Relaxed structures: GeTe

In GeTe, every Te atom was replaced by S or Se. Each began in the structure of GeTe, and the atoms and the lattice relaxed within its symmetry.

GeTe (R3m), relaxed in PBEsol (GPAW):
{"group": "R3m", "cell": {"a": 4.156, "c": 10.443}, "sites": [["Ge", "3a", 0, 0, 0.0012], ["Te", "3a", 0, 0, 0.4778]]}

GeS (R3m), relaxed in PBEsol (GPAW):
{"group": "R3m", "cell": {"a": 3.757, "c": 9.422}, "sites": [["Ge", "3a", 0, 0, 0.9993], ["S", "3a", 0, 0, 0.5217]]}

GeS (R3m), relaxed in r2SCAN (VASP) (doubtful: it relaxed to a cell whose proportions differ from the given one's by over 8%):
{"group": "R3m", "cell": {"a": 3.738, "c": 10.556}, "sites": [["Ge", "3a", 0, 0, 0.9872], ["S", "3a", 0, 0, 0.5338]]}

GeSe (R3m), relaxed in PBEsol (GPAW):
{"group": "R3m", "cell": {"a": 3.915, "c": 9.842}, "sites": [["Ge", "3a", 0, 0, 0.0011], ["Se", "3a", 0, 0, 0.4779]]}

GeSe (R3m), relaxed in LDA (ABINIT):
{"group": "R3m", "cell": {"a": 3.889, "c": 9.755}, "sites": [["Ge", "3a", 0, 0, 0.9993], ["Se", "3a", 0, 0, 0.5217]]}

GeSe (R3m), relaxed in r2SCAN (VASP):
{"group": "R3m", "cell": {"a": 3.922, "c": 10.602}, "sites": [["Ge", "3a", 0, 0, 0.0097], ["Se", "3a", 0, 0, 0.4693]]}
